Relaxed structures: ZrV2

One point defect at a time was put into ZrV2: Zr-on-V antisite; V-on-Zr antisite. The perfect cell has 24 atoms. Its lattice was held, and the atoms relaxed.

A neutral Zr-on-V antisite in ZrV2 (Fd-3m), 24-atom cell, relaxed in r2SCAN+rVV10:
{"group": "R-3m", "cell": {"a": 10.333, "c": 12.655}, "sites": [["V", "9d", 0, 0.5, 0.5], ["V", "18f", 0, 0.2479, 0], ["V", "18h", 0.0865, 0.1731, 0.6796], ["Zr", "3b", 0, 0, 0.5], ["Zr", "6c", 0, 0, 0.1227], ["Zr", "18h", 0.0029, 0.5014, 0.8753]]}

A neutral V-on-Zr antisite in ZrV2 (Fd-3m), 24-atom cell, relaxed in r2SCAN+rVV10:
{"group": "P-43m", "cell": {"a": 7.307}, "sites": [["V", "1a", 0, 0, 0], ["V", "4e", 0.373, 0.373, 0.627], ["V", "12i", 0.1176, 0.1176, 0.6367], ["Zr", "3c", 0, 0.5, 0.5], ["Zr", "4e", 0.2488, 0.2488, 0.2488]]}
